Relaxed structures: NaLaTi2O6

In NaLaTi2O6, every La atom was replaced by Gd or Bi. Each began in the structure of NaLaTi2O6, and the atoms and the lattice relaxed within its symmetry.

NaBiTi2O6 (I-42m), unstable to distortion according to a learned potential, relaxed in PBE (CP2K):
{"group": "I-42m", "cell": {"a": 5.452, "c": 7.895}, "sites": [["Bi", "2a", 0, 0, 0], ["Na", "2b", 0, 0, 0.5], ["O", "4c", 0, 0.5, 0], ["O", "8i", 0.1972, 0.1972, 0.7569], ["Ti", "4d", 0, 0.5, 0.25]]}
